Magnetic moments of Li3Fe3TiO8 (R-3m)

The starting structure is Materials Project mp-755163.

VASP relaxed the atoms and the lattice in PBE+U, with PBE PAW potentials (Li_sv, O, Ti_pv, Fe_pv), a 520 eV cutoff, Gaussian smearing of 0.05 eV, U = 5.3 eV on Fe d and 5×5×5 k-points along the computed cell's own vectors. r2SCAN was run once at that geometry, with no U, from the same starting spins. The spins are collinear and spin–orbit coupling is left out, so no moment has an orbital part. An atom's moment is the part within a sphere round it, so the atoms' moments needn't add up to the cell's. In a test, such moments on V to Ni lay typically 0.2 to 0.4 μB from measured ordered moments. In a test, a search of spin orders like the one below ended with antiparallel spins for three in four known antiferromagnets, and with parallel ones for seven in eight ferromagnets.

Computing times, on virtual CPUs of a shared Intel Xeon server
Method | k-points | Work | Runs | Total CPU time
PBE+U (VASP) | 5×5×5 | 1 cell of 15 atoms, relaxed | 5 | 37 min
r2SCAN (VASP) | 5×5×5 | 1 cell of 15 atoms, fixed geometry | 1 | 38 min
A total includes any relaxation, mostly from another method's geometry, and further runs for band edges, spin states, other properties or references, whose cells and meshes can differ.

The PBE+U formation energy is against the pure elements, each relaxed by the same method but with no U on Fe. It includes the fitted corrections of Wang et al. (2021) that the Materials Project uses: −0.687 eV for each O and −2.256 eV for each Fe. In a test on known compounds, such values lay typically 0.05 eV per atom from measured enthalpies, and over 0.18 in one case of ten. It doesn't show whether the crystal is stable against other compounds.

The crystal is trigonal (R-3m). Its 15-atom cell in POSCAR format:
Li3Fe3TiO8
1.0
2.9862 1.7241 4.9147
-2.9862 1.7241 4.9147
0 -3.4482 4.9147
Li O Ti Fe
3 8 1 3
Direct
0.5 0 0
0 0.5 0
0 0 0.5
0.7412 0.7412 0.7412
0.2588 0.2588 0.2588
0.7529 0.2328 0.2328
0.2328 0.7529 0.2328
0.2328 0.2328 0.7529
0.2471 0.7672 0.7672
0.7672 0.2471 0.7672
0.7672 0.7672 0.2471
0 0 0
0 0.5 0.5
0.5 0 0.5
0.5 0.5 0

Spin moments in μB, in the same order of atoms:
PBE+U: 0.00 0.00 0.00 0.09 0.09 0.00 0.00 0.19 0.00 0.00 0.19 0.01 4.28 4.28 −4.27
r2SCAN: 0.00 0.00 0.00 0.12 0.12 0.00 0.00 0.23 0.00 0.00 0.23 0.00 4.10 4.10 −4.09

Net spin moment of the 15-atom cell: PBE+U gives 5.00 μB, r2SCAN gives 5.00 μB
Formation energy: PBE+U gives −2.236 eV/atom
Volume: PBE+U gives 10.12 Å³ per atom

In PBE+U the state given has antiparallel spins that don't cancel, and a gap at the computed k-points. Its spins started with sizes of 5 μB on Fe. The crystal was first relaxed from a start with parallel spins, and one other pattern of signs was then tried at that geometry. That lay 4 meV per atom of Fe below the first state, so it was relaxed in its turn and is the one given. The first had parallel spins, with a net moment of 15.00 μB for this cell. So small a difference leaves the true order open. The relaxation kept the symmetry of the atoms and their starting spins. Any distortions of under 0.02 Å were then averaged out.